Relaxed structures: Ta2NbGe6

Biaxial strain was applied to Ta2NbGe6 in the (010) plane. Positive strain is tensile. Indices refer to the conventional cell of the ordered crystal (C222). On the hexagonal axes of the simpler crystal in which Nb and Ta aren't told apart, (010) is of the type {10-10}. The atoms and the rest of the lattice relaxed, so that the only stress is the imposed one.

Ta2NbGe6 (C222), +1% biaxial strain in the (010) plane, relaxed in PBEsol (GPAW):
{"group": "C222", "cell": {"a": 4.986, "b": 8.51, "c": 6.82}, "sites": [["Ge", "4h", 0, 0.1648, 0.5], ["Ge", "8l", 0.2466, 0.0815, 0.1675], ["Nb", "2c", 0, 0.5, 0.5], ["Ta", "4k", 0.25, 0.25, 0.8338]]}

Ta2NbGe6 (C222), +2% biaxial strain in the (010) plane, relaxed in PBEsol (GPAW):
{"group": "C222", "cell": {"a": 5.035, "b": 8.473, "c": 6.888}, "sites": [["Ge", "4h", 0, 0.1651, 0.5], ["Ge", "8l", 0.2466, 0.0818, 0.1676], ["Nb", "2c", 0, 0.5, 0.5], ["Ta", "4k", 0.25, 0.25, 0.8329]]}

Ta2NbGe6 (C222), +3% biaxial strain in the (010) plane, relaxed in PBEsol (GPAW):
{"group": "C222", "cell": {"a": 5.085, "b": 8.439, "c": 6.955}, "sites": [["Ge", "4h", 0, 0.1654, 0.5], ["Ge", "8l", 0.2466, 0.082, 0.1677], ["Nb", "2c", 0, 0.5, 0.5], ["Ta", "4k", 0.25, 0.25, 0.832]]}

Ta2NbGe6 (C222), +3% biaxial strain in the (010) plane, other dimensions held, relaxed in PBEsol (GPAW):
{"group": "C222", "cell": {"a": 5.085, "b": 8.551, "c": 6.955}, "sites": [["Ge", "4h", 0, 0.1656, 0.5], ["Ge", "8l", 0.247, 0.0818, 0.1675], ["Nb", "2c", 0, 0.5, 0.5], ["Ta", "4k", 0.25, 0.25, 0.8329]]}
